Crystal record: Cs2HgF6 (Fm-3m)

The starting structure is a calculated one from the Alexandria database (agm003485630).

Method
Structure relaxed by r2SCAN in the program VASP. Relaxed separately: PBEsol (VASP) and the machine-learned potential PET-MAD-S 1.6.

Computing times, on virtual CPUs of a shared Intel Xeon server
Method | k-points | One run
r2SCAN (VASP) | 7×7×7 | 4.9 min on 2 CPUs
PBEsol (VASP) | 7×7×7 | 3.1 min on 1 CPU
MS0 (VASP) | 7×7×7 | 2.3 min on 4 CPUs
PET-MAD-S 1.6 | n/a | under 1 s on 1 CPU
One run is the wall time to compute the 9-atom cell from scratch, at fixed geometry with those k-points, plus any analysis of its bands, orbitals and charges, which differs between methods.

Optical values are for the mean permittivity over polarisations, from direct transitions, broadened by 0.1 eV or more, and lack excitons, local fields and phonons. They have a k-mesh of their own (10×10×10), which can leave them a few per cent off. In tests on transparent crystals, the index at 589 nm was typically 11% too high in PBEsol and 6% too high in r2SCAN.

Structure
The crystal is cubic (Fm-3m). Its primitive cell in extended XYZ format, in Å:
9
Lattice="0 4.5377 4.5377 4.5377 0 4.5377 4.5377 4.5377 0" pbc="T T T"
F 2.097 4.538 4.538
F 6.978 4.538 4.538
F 4.538 2.097 4.538
F 4.538 6.978 4.538
F 4.538 4.538 2.097
F 4.538 4.538 6.978
Cs 2.269 2.269 2.269
Cs 6.807 6.807 6.807
Hg 0 0 0

Properties
Method | Formation energy (eV/atom) | Volume per atom (Å³) | Reflectance at 589 nm (%) | Refractive index at 589 nm
r2SCAN | −1.943 | 20.76 | 9.0 | 1.64
PBEsol | −1.806 | 20.56 | 7.2 | 1.73
PET-MAD-S 1.6 | −2.004 | 20.93 | n/a | n/a

It has no band gap in r2SCAN, and the states at the Fermi level are mainly F p and Hg d. Local-orbital LDA in the program SIESTA disagrees on the volume per atom, giving 16.87 Å³. MS0 in the program VASP disagrees on the reflectance at 589 nm, giving 18.8%. The hybrid HSE06 in the program VASP has no result, as it failed a test of convergence. The hybrid HSE12s in the program VASP has no result, as it failed a test of convergence.

Stability
At 0 K, PET-MAD-S 1.6 finds no imaginary vibration in a supercell of 72 atoms.